Relaxed structures: Cs4Cu3Ag

In Cs4Cu3Ag, a fraction x of the Cs atoms was replaced by K. Every composition used one cell of 8 atoms with 4 of these sites, and the atoms and the lattice relaxed.

Cs4Cu3Ag (Pmm2), relaxed in PBEsol (our DFT code):
{"group": "Pmm2", "cell": {"a": 4.684, "b": 5.284, "c": 12.032}, "sites": [["Ag", "1a", 0, 0, 0.6722], ["Cs", "1a", 0, 0, 0.9923], ["Cs", "1b", 0, 0.5, 0.4807], ["Cs", "1c", 0.5, 0, 0.2805], ["Cs", "1d", 0.5, 0.5, 0.7833], ["Cu", "1b", 0, 0.5, 0.1602], ["Cu", "1c", 0.5, 0, 0.5952], ["Cu", "1d", 0.5, 0.5, 0.1135]]}

Cs4Cu3Ag (Pmm2), relaxed in AM05 (VASP):
{"group": "Pmm2", "cell": {"a": 4.722, "b": 5.348, "c": 12.538}, "sites": [["Ag", "1a", 0, 0, 0.6712], ["Cs", "1a", 0, 0, 0.9936], ["Cs", "1b", 0, 0.5, 0.4841], ["Cs", "1c", 0.5, 0, 0.2784], ["Cs", "1d", 0.5, 0.5, 0.7802], ["Cu", "1b", 0, 0.5, 0.1605], ["Cu", "1c", 0.5, 0, 0.5969], ["Cu", "1d", 0.5, 0.5, 0.1129]]}

Cs4Cu3Ag (Pmm2), relaxed in BEEF-vdW (VASP):
{"group": "Pmm2", "cell": {"a": 4.916, "b": 5.44, "c": 13.328}, "sites": [["Ag", "1a", 0, 0, 0.6803], ["Cs", "1a", 0, 0, 0.9951], ["Cs", "1b", 0, 0.5, 0.488], ["Cs", "1c", 0.5, 0, 0.277], ["Cs", "1d", 0.5, 0.5, 0.7779], ["Cu", "1b", 0, 0.5, 0.1678], ["Cu", "1c", 0.5, 0, 0.5862], ["Cu", "1d", 0.5, 0.5, 0.1056]]}

Cs4Cu3Ag (Pmm2), relaxed in r2SCAN+SOC (our DFT code):
{"group": "Pmm2", "cell": {"a": 4.747, "b": 5.418, "c": 12.366}, "sites": [["Ag", "1a", 0, 0, 0.6711], ["Cs", "1a", 0, 0, 0.9926], ["Cs", "1b", 0, 0.5, 0.4814], ["Cs", "1c", 0.5, 0, 0.28], ["Cs", "1d", 0.5, 0.5, 0.7831], ["Cu", "1b", 0, 0.5, 0.158], ["Cu", "1c", 0.5, 0, 0.5964], ["Cu", "1d", 0.5, 0.5, 0.1154]]}

Cs4Cu3Ag (Pmm2), relaxed in HSEsol+SOC (our DFT code):
{"group": "Pmm2", "cell": {"a": 4.763, "b": 5.313, "c": 12.485}, "sites": [["Ag", "1a", 0, 0, 0.6732], ["Cs", "1a", 0, 0, 0.9932], ["Cs", "1b", 0, 0.5, 0.4846], ["Cs", "1c", 0.5, 0, 0.2785], ["Cs", "1d", 0.5, 0.5, 0.7807], ["Cu", "1b", 0, 0.5, 0.1627], ["Cu", "1c", 0.5, 0, 0.5947], ["Cu", "1d", 0.5, 0.5, 0.1102]]}

Cs3KCu3Ag (Pmm2), relaxed in PBEsol (our DFT code) (doubtful: two programs disagree under PBEsol):
{"group": "Pmm2", "cell": {"a": 4.733, "b": 5.389, "c": 11.241}, "sites": [["Ag", "1a", 0, 0, 0.6755], ["Cs", "1b", 0, 0.5, 0.4759], ["Cs", "1c", 0.5, 0, 0.2797], ["Cs", "1d", 0.5, 0.5, 0.7989], ["Cu", "1b", 0, 0.5, 0.1409], ["Cu", "1c", 0.5, 0, 0.6032], ["Cu", "1d", 0.5, 0.5, 0.1135], ["K", "1a", 0, 0, 0.9903]]}

Cs3KCu3Ag (Pmm2), relaxed in HSEsol+SOC (our DFT code) (doubtful: it relaxed to a cell whose proportions differ from the given one's by over 8%):
{"group": "Pmm2", "cell": {"a": 4.739, "b": 5.265, "c": 12.215}, "sites": [["Ag", "1a", 0, 0, 0.6826], ["Cs", "1b", 0, 0.5, 0.4878], ["Cs", "1c", 0.5, 0, 0.2745], ["Cs", "1d", 0.5, 0.5, 0.7926], ["Cu", "1b", 0, 0.5, 0.1482], ["Cu", "1c", 0.5, 0, 0.6008], ["Cu", "1d", 0.5, 0.5, 0.0986], ["K", "1a", 0, 0, 0.9928]]}

Cs2K2Cu3Ag (Pmm2), relaxed in PBEsol (our DFT code) (doubtful: two programs disagree under PBEsol):
{"group": "Pmm2", "cell": {"a": 4.566, "b": 5.057, "c": 12.175}, "sites": [["Ag", "1a", 0, 0, 0.6794], ["Cs", "1a", 0, 0, 0.9905], ["Cs", "1b", 0, 0.5, 0.4761], ["Cu", "1b", 0, 0.5, 0.1739], ["Cu", "1c", 0.5, 0, 0.5924], ["Cu", "1d", 0.5, 0.5, 0.1213], ["K", "1c", 0.5, 0, 0.2777], ["K", "1d", 0.5, 0.5, 0.7668]]}

Cs2K2Cu3Ag (Pmm2), relaxed in AM05 (VASP):
{"group": "Pmm2", "cell": {"a": 4.606, "b": 5.124, "c": 12.591}, "sites": [["Ag", "1a", 0, 0, 0.6777], ["Cs", "1a", 0, 0, 0.9912], ["Cs", "1b", 0, 0.5, 0.4774], ["Cu", "1b", 0, 0.5, 0.1744], ["Cu", "1c", 0.5, 0, 0.595], ["Cu", "1d", 0.5, 0.5, 0.1241], ["K", "1c", 0.5, 0, 0.2755], ["K", "1d", 0.5, 0.5, 0.7626]]}

Cs2K2Cu3Ag (Pmm2), relaxed in BEEF-vdW (VASP):
{"group": "Pmm2", "cell": {"a": 4.774, "b": 5.18, "c": 13.202}, "sites": [["Ag", "1a", 0, 0, 0.6856], ["Cs", "1a", 0, 0, 0.9926], ["Cs", "1b", 0, 0.5, 0.4788], ["Cu", "1b", 0, 0.5, 0.1814], ["Cu", "1c", 0.5, 0, 0.5827], ["Cu", "1d", 0.5, 0.5, 0.1218], ["K", "1c", 0.5, 0, 0.2764], ["K", "1d", 0.5, 0.5, 0.7586]]}

Cs2K2Cu3Ag (Pmm2), relaxed in r2SCAN+SOC (our DFT code):
{"group": "Pmm2", "cell": {"a": 4.619, "b": 5.128, "c": 12.526}, "sites": [["Ag", "1a", 0, 0, 0.6783], ["Cs", "1a", 0, 0, 0.9914], ["Cs", "1b", 0, 0.5, 0.4753], ["Cu", "1b", 0, 0.5, 0.175], ["Cu", "1c", 0.5, 0, 0.5925], ["Cu", "1d", 0.5, 0.5, 0.1265], ["K", "1c", 0.5, 0, 0.2768], ["K", "1d", 0.5, 0.5, 0.762]]}

Cs2K2Cu3Ag (Pmm2), relaxed in HSEsol+SOC (our DFT code):
{"group": "Pmm2", "cell": {"a": 4.651, "b": 5.079, "c": 12.608}, "sites": [["Ag", "1a", 0, 0, 0.6792], ["Cs", "1a", 0, 0, 0.9906], ["Cs", "1b", 0, 0.5, 0.4782], ["Cu", "1b", 0, 0.5, 0.1755], ["Cu", "1c", 0.5, 0, 0.5936], ["Cu", "1d", 0.5, 0.5, 0.1217], ["K", "1c", 0.5, 0, 0.2756], ["K", "1d", 0.5, 0.5, 0.7635]]}

CsK3Cu3Ag (Pmm2), relaxed in PBEsol (our DFT code) (doubtful: two programs disagree under PBEsol):
{"group": "Pmm2", "cell": {"a": 4.55, "b": 4.98, "c": 11.787}, "sites": [["Ag", "1a", 0, 0, 0.6852], ["Cs", "1c", 0.5, 0, 0.2819], ["Cu", "1b", 0, 0.5, 0.1497], ["Cu", "1c", 0.5, 0, 0.5986], ["Cu", "1d", 0.5, 0.5, 0.0927], ["K", "1a", 0, 0, 0.9833], ["K", "1b", 0, 0.5, 0.5005], ["K", "1d", 0.5, 0.5, 0.786]]}

CsK3Cu3Ag (Pmm2), relaxed in HSEsol+SOC (our DFT code):
{"group": "Pmm2", "cell": {"a": 4.622, "b": 4.991, "c": 12.252}, "sites": [["Ag", "1a", 0, 0, 0.6883], ["Cs", "1c", 0.5, 0, 0.2794], ["Cu", "1b", 0, 0.5, 0.1455], ["Cu", "1c", 0.5, 0, 0.602], ["Cu", "1d", 0.5, 0.5, 0.0879], ["K", "1a", 0, 0, 0.9814], ["K", "1b", 0, 0.5, 0.5078], ["K", "1d", 0.5, 0.5, 0.7856]]}

K4Cu3Ag (Pmm2), relaxed in PBEsol (our DFT code):
{"group": "Pmm2", "cell": {"a": 4.523, "b": 4.928, "c": 11.356}, "sites": [["Ag", "1a", 0, 0, 0.6793], ["Cu", "1b", 0, 0.5, 0.1663], ["Cu", "1c", 0.5, 0, 0.5882], ["Cu", "1d", 0.5, 0.5, 0.1064], ["K", "1a", 0, 0, 0.99], ["K", "1b", 0, 0.5, 0.4822], ["K", "1c", 0.5, 0, 0.2826], ["K", "1d", 0.5, 0.5, 0.783]]}

K4Cu3Ag (Pmm2), relaxed in BEEF-vdW (VASP):
{"group": "Pmm2", "cell": {"a": 4.692, "b": 5.039, "c": 12.029}, "sites": [["Ag", "1a", 0, 0, 0.6877], ["Cu", "1b", 0, 0.5, 0.1724], ["Cu", "1c", 0.5, 0, 0.5787], ["Cu", "1d", 0.5, 0.5, 0.1], ["K", "1a", 0, 0, 0.992], ["K", "1b", 0, 0.5, 0.4853], ["K", "1c", 0.5, 0, 0.2805], ["K", "1d", 0.5, 0.5, 0.7813]]}

K4Cu3Ag (Pmm2), relaxed in r2SCAN+SOC (our DFT code):
{"group": "Pmm2", "cell": {"a": 4.556, "b": 4.98, "c": 11.501}, "sites": [["Ag", "1a", 0, 0, 0.6794], ["Cu", "1b", 0, 0.5, 0.1655], ["Cu", "1c", 0.5, 0, 0.588], ["Cu", "1d", 0.5, 0.5, 0.107], ["K", "1a", 0, 0, 0.9906], ["K", "1b", 0, 0.5, 0.4827], ["K", "1c", 0.5, 0, 0.2819], ["K", "1d", 0.5, 0.5, 0.7829]]}

K4Cu3Ag (Pmm2), relaxed in HSEsol+SOC (our DFT code):
{"group": "Pmm2", "cell": {"a": 4.597, "b": 4.948, "c": 11.634}, "sites": [["Ag", "1a", 0, 0, 0.6793], ["Cu", "1b", 0, 0.5, 0.167], ["Cu", "1c", 0.5, 0, 0.5885], ["Cu", "1d", 0.5, 0.5, 0.1054], ["K", "1a", 0, 0, 0.9899], ["K", "1b", 0, 0.5, 0.4841], ["K", "1c", 0.5, 0, 0.2819], ["K", "1d", 0.5, 0.5, 0.7816]]}

K4Cu3Ag (Pmm2), relaxed in AM05 (SIESTA):
{"group": "Pmm2", "cell": {"a": 4.539, "b": 4.902, "c": 11.538}, "sites": [["Ag", "1a", 0, 0, 0.6807], ["Cu", "1b", 0, 0.5, 0.1679], ["Cu", "1c", 0.5, 0, 0.5867], ["Cu", "1d", 0.5, 0.5, 0.1045], ["K", "1a", 0, 0, 0.988], ["K", "1b", 0, 0.5, 0.4813], ["K", "1c", 0.5, 0, 0.2845], ["K", "1d", 0.5, 0.5, 0.7843]]}
